Computed properties of LaCaAlTiO6 (F-43m)

This crystal was built from LaPbAlTiO6 (F-43m) by replacing Pb by Sn, then replacing Sn by Ca.

Structure relaxed by PBEsol in the program VASP. Also run on that structure: the hybrid HSE06 (VASP). Relaxed separately: the machine-learned potential SevenNet-0.

Computing times, on virtual CPUs of a shared server
Method | k-points | One run
PBEsol (VASP) | 5×5×5 | 66 s on 1 CPU
HSE06 (VASP) | 3×3×3 | 7.1 min on 2 CPUs
SevenNet-0 | n/a | under 1 s on 1 CPU
One run is the wall time to compute the 10-atom cell from scratch, at fixed geometry with those k-points, plus any analysis of its bands, orbitals and charges, which differs between methods.

A machine-learned potential finds that this structure, once disturbed, distorts and gains at least 25 meV per atom. A static permittivity above about 25 can be sensitive to the pseudopotential for Ti. Programs then differ by 10 to 40%, and two that agree can share an error.

data_LaCaAlTiO6
_symmetry_space_group_name_H-M 'F-43m'
_symmetry_Int_Tables_number 216
_cell_length_a 7.601
_cell_length_b 7.601
_cell_length_c 7.601
_cell_angle_alpha 90
_cell_angle_beta 90
_cell_angle_gamma 90
loop_
_atom_site_label
_atom_site_fract_x
_atom_site_fract_y
_atom_site_fract_z
O1 0.0034 0.25 0.25
Al1 0.25 0.25 0.25
Ti1 0.25 0.25 0.75
La1 0 0 0.5
Ca1 0 0 0

Property | Method and value
Band gap (eV) | PBEsol gives 2.87, HSE06 gives 4.51
Formation energy (eV/atom) | PBEsol gives −3.337, SevenNet-0 gives −3.235
Volume per atom (Å³) | PBEsol gives 10.98, SevenNet-0 gives 11.37
Mean static permittivity | PBEsol gives 91.5
Bulk modulus (GPa) | PBEsol gives 198, SevenNet-0 gives 183
Long-wavelength refractive index | PBEsol gives 2.29

In PBEsol the gap is direct; the valence edge is mainly O p; the conduction edge is mainly Ti d. mBJ in the program VASP has no result, as it failed a test of convergence.

At 0 K, PBEsol finds it unstable, with imaginary vibration at the zone centre (down to 180i cm⁻¹).